Relaxed structures: SrO

The crystal structure of SrO was changed from P63/mmc to rocksalt, wurtzite or P4/nmm. The composition was held, and the atoms and the lattice relaxed within each structure's symmetry.

SrO (P63/mmc), started as P63/mmc, relaxed in PBEsol (Quantum ESPRESSO):
{"group": "P6_3/mmc", "cell": {"a": 3.522, "c": 6.157}, "sites": [["O", "2a", 0, 0, 0], ["Sr", "2c", "1/3", "2/3", 0.25]]}

SrO (P63/mmc), started as P63/mmc, relaxed in RPBE (VASP):
{"group": "P6_3/mmc", "cell": {"a": 3.631, "c": 6.328}, "sites": [["O", "2a", 0, 0, 0], ["Sr", "2c", "1/3", "2/3", 0.25]]}

SrO (P63/mmc), started as P63/mmc, relaxed in PBE+D4 (CP2K):
{"group": "P6_3/mmc", "cell": {"a": 3.579, "c": 6.244}, "sites": [["O", "2a", 0, 0, 0], ["Sr", "2c", "1/3", "2/3", 0.25]]}

SrO (Fm-3m), relaxed in RPBE (VASP):
{"group": "Fm-3m", "cell": {"a": 5.267}, "sites": [["O", "4b", 0, 0, 0.5], ["Sr", "4a", 0, 0, 0]]}

SrO (Fm-3m), relaxed in PBE+D4 (CP2K):
{"group": "Fm-3m", "cell": {"a": 5.198}, "sites": [["O", "4b", 0, 0, 0.5], ["Sr", "4a", 0, 0, 0]]}

SrO (P63/mmc), started as wurtzite, relaxed in PBEsol (Quantum ESPRESSO):
{"group": "P6_3/mmc", "cell": {"a": 4.237, "c": 5.11}, "sites": [["O", "2c", "1/3", "2/3", 0.25], ["Sr", "2d", "1/3", "2/3", 0.75]]}

SrO (P63/mmc), started as wurtzite, relaxed in RPBE (VASP):
{"group": "P6_3/mmc", "cell": {"a": 4.347, "c": 5.261}, "sites": [["O", "2c", "1/3", "2/3", 0.25], ["Sr", "2d", "1/3", "2/3", 0.75]]}

SrO (P63/mmc), started as wurtzite, relaxed in PBE+D4 (CP2K):
{"group": "P6_3/mmc", "cell": {"a": 4.299, "c": 5.197}, "sites": [["O", "2c", "1/3", "2/3", 0.25], ["Sr", "2d", "1/3", "2/3", 0.75]]}

SrO (P4/nmm), unstable to distortion according to a learned potential, relaxed in PBEsol (Quantum ESPRESSO):
{"group": "P4/nmm", "origin": 2, "cell": {"a": 4.392, "c": 3.408}, "sites": [["O", "2a", 0.25, 0.75, 0], ["Sr", "2c", 0.25, 0.25, 0.3]]}

SrO (P4/nmm), unstable to distortion according to a learned potential, relaxed in RPBE (VASP) (doubtful: it relaxed to a cell whose proportions differ from the given one's by over 8%):
{"group": "P4/nmm", "origin": 2, "cell": {"a": 4.591, "c": 3.858}, "sites": [["O", "2a", 0.25, 0.75, 0], ["Sr", "2c", 0.25, 0.25, 0.236]]}

SrO (P4/nmm), unstable to distortion according to a learned potential, relaxed in PBE+D4 (CP2K):
{"group": "P4/nmm", "origin": 2, "cell": {"a": 4.472, "c": 3.499}, "sites": [["O", "2a", 0.25, 0.75, 0], ["Sr", "2c", 0.25, 0.25, 0.2927]]}
